Crystal record: C10F4N4S4 (P21/c)

C10F4N4S4 was built from C10H4N4S4 (P21/c) by replacing H by F.

How was it computed?
We optimised the atoms and lattice with plane-wave r2SCAN+D3(BJ) in our DFT code, keeping the symmetry. We then ran the hybrid HSE06+D3(BJ) (VASP) on the result. For comparison we relaxed it with rVV10 (our DFT code).

Computing times, on virtual CPUs of a shared AMD EPYC server
Method | k-points | One run
r2SCAN+D3(BJ) (our DFT code) | 4×4×1 | 86 s on 2 CPUs
rVV10 (our DFT code) | 4×4×1 | 1.9 min on 2 CPUs
SCAN+rVV10 (VASP) | 4×4×1 | not given
r2SCAN (our DFT code) | 4×4×1 | 46 s on 2 CPUs
HSE03 (our DFT code) | 3×3×1 | 76 s on 2 CPUs
HSE06+D3(BJ) (VASP) | 3×3×1 | not given
One run is the wall time to compute the 44-atom cell from scratch, at fixed geometry with those k-points, plus any analysis of its bands, orbitals and charges, which differs between methods. Semilocal runs correct the energies, forces and stresses of HSE03 (our DFT code) and HSE06+D3(BJ) (VASP) for a coarse k-mesh, and a single run's time leaves them out.

The formation energy's elemental references include diamond-cubic C and the S8 molecule. The HSE06+D3(BJ) k-mesh is coarse, which can put its gap about 0.05 eV off.

Where are the atoms?
data_C10F4N4S4
_symmetry_space_group_name_H-M 'P21/c'
_symmetry_Int_Tables_number 14
_cell_length_a 5.907
_cell_length_b 5.519
_cell_length_c 19.67
_cell_angle_alpha 90
_cell_angle_beta 103.2
_cell_angle_gamma 90
loop_
_atom_site_label
_atom_site_fract_x
_atom_site_fract_y
_atom_site_fract_z
F1 0.3791 0.4661 0.2785
F2 0.0883 0.0027 0.2
C1 0.3872 0.986 0.005
C2 0.6204 0.3083 0.0684
C3 0.2938 0.0122 0.3885
C4 0.2899 0.319 0.3187
C5 0.0679 0.3384 0.3279
N1 0.7429 0.1931 0.0301
N2 0.4169 0.137 0.3525
S1 0.3371 0.2012 0.0632
S2 0.0109 0.1138 0.382

What does the calculation predict?
Property | r2SCAN+D3(BJ) | HSE06+D3(BJ) | rVV10
Band gap (eV) | 1.56 | 2.12 | 1.35
Formation energy (eV/atom) | −0.216 | n/a | −0.216
Volume per atom (Å³) | 14.19 | n/a | 13.96
Bulk modulus (GPa) | n/a | n/a | 13

In r2SCAN+D3(BJ) the gap is nearly direct; the valence edge is mainly C p; the conduction edge is mainly C p, S p and N p. Local-orbital LDA in the program SIESTA has no result, as its relaxation didn't settle in 14 steps.

What is known of its stability?
At 0 K, r2SCAN+D3(BJ) finds no imaginary vibration at the zone centre.